Computed properties of NaLi2WO4 (I-42m)

This crystal was modelled from NaLi2CrO4 (I-42m) by replacing Cr by W.

VASP relaxed the cell in r2SCAN, with PBE PAW potentials (Li_sv, O, Na_pv, W_sv), a 520 eV cutoff, Gaussian smearing of 0.1 eV. That geometry also served for RPA@r2SCAN (VASP). A copy was also relaxed with the machine-learned potential PET-OMat-S.

Computing times, on virtual CPUs of a shared Intel Xeon server
Method | k-points | One run
r2SCAN (VASP) | 11×11×11 | 2.9 min on 2 CPUs
MN15-L (VASP) | 11×11×11 | 16 min on 4 CPUs
r2SCAN+rVV10 (VASP) | 11×11×11 | 4.8 min on 2 CPUs
RPA@r2SCAN (VASP) | n/a | 35 min on 16 CPUs
PET-OMat-S | n/a | under 1 s on 1 CPU
One run is the wall time to compute the 8-atom cell from scratch, at fixed geometry with those k-points, plus any analysis of its bands, orbitals and charges, which differs between methods. The RPA's time for a cell covers about twenty starts of its program, on the primitive cell and several k-meshes, which count as one run.

A machine-learned potential finds that this structure, once disturbed, distorts and gains at least 28 meV per atom. The RPA's numerical error is about 5 meV per atom in a crystal with a clear gap and 15 in one without (40 in a magnetic metal), or at times three times that, so it doesn't resolve smaller differences. The density of states is a broadened average over interpolated bands, and can be 20% or more from the value at the Fermi level itself.

data_NaLi2WO4
_symmetry_space_group_name_H-M 'I-42m'
_symmetry_Int_Tables_number 121
_cell_length_a 5.279
_cell_length_b 5.279
_cell_length_c 6.722
_cell_angle_alpha 90
_cell_angle_beta 90
_cell_angle_gamma 90
loop_
_atom_site_label
_atom_site_fract_x
_atom_site_fract_y
_atom_site_fract_z
Li1 0 0.5 0.25
O1 0.2812 0.2812 0.1285
Na1 0 0 0
W1 0 0 0.5

At 0 K, PET-OMat-S finds it unstable against strain.

Property | Method and value
Formation energy (eV/atom) | r2SCAN gives −2.111, RPA@r2SCAN gives −2.054
Volume per atom (Å³) | r2SCAN gives 11.71, PET-OMat-S gives 12.43
Density of states at E_F (states/eV per atom) | r2SCAN gives 0.53

It has no band gap in r2SCAN, and the states at the Fermi level are mainly W d and O p.